Ca2Al7Ga (C222)

Ca2Al7Ga was modelled from CaAl4 (I4/mmm) by replacing 12.5% of the Al by Ga in an ordered pattern.

Method
PBEsol: plane-wave DFT (our DFT code), gave the structure
HSE06: hybrid DFT (our DFT code), at the PBEsol geometry
PET-MAD-S 1.6: machine-learned potential, relaxed for itself
MS-PBEl: meta-GGA DFT (VASP), at the PBEsol geometry

Computing times, on virtual CPUs of a shared Intel Xeon server
Method | k-points | One run
PBEsol (our DFT code) | 8×7×8 | 2 min on 1 CPU
MS-PBEl (VASP) | 8×7×8 | not given
r2SCAN (VASP) | 8×7×8 | not given
HISS (our DFT code) | 8×7×8 | 1.9 min on 8 CPUs
HSE06 (our DFT code) | 8×7×8 | 2.3 min on 8 CPUs
PET-MAD-S 1.6 | n/a | under 1 s on 1 CPU
One run is the wall time to compute the 10-atom cell from scratch, at fixed geometry with those k-points, plus any analysis of its bands, orbitals and charges, which differs between methods.

HSE06 tends to make a metal's bands too wide and its moments too large, so a GGA is often nearer to measurement. MS-PBEl is a meta-GGA “made simple”, meant for molecules on metals. The density of states is a broadened average over interpolated bands, and can be 20% or more from the value at the Fermi level itself.

Properties
Property | Method and value
Formation energy (eV/atom) | PBEsol gives −0.198, PET-MAD-S 1.6 gives −0.228
Volume per atom (Å³) | PBEsol gives 20.62, PET-MAD-S 1.6 gives 20.99
Density of states within 0.4 eV of E_F (states/eV per atom) | PBEsol gives 0.34, HSE06 gives 0.26, MS-PBEl gives 0.30

It has no band gap in PBEsol. It has none in HISS or HSE06 either.

Stability
At 0 K, PBEsol finds it unstable against strain.

Structure
The crystal is orthorhombic (C222). Its primitive cell in POSCAR format:
Ca2Al7Ga
1.0
4.3063 4.3063 0
4.309 -4.309 0
-2.1531 -2.1531 -5.5576
Ga Al Ca
1 7 2
Direct
0 0.75 0.5
0.5 0.25 0.5
0.5 0.75 0.5
0 0.25 0.5
0.1127 0.502 0.2276
0.6148 0.998 0.2276
0.3852 0.998 0.7724
0.8873 0.502 0.7724
0 0.0028 0
0.5 0.4972 0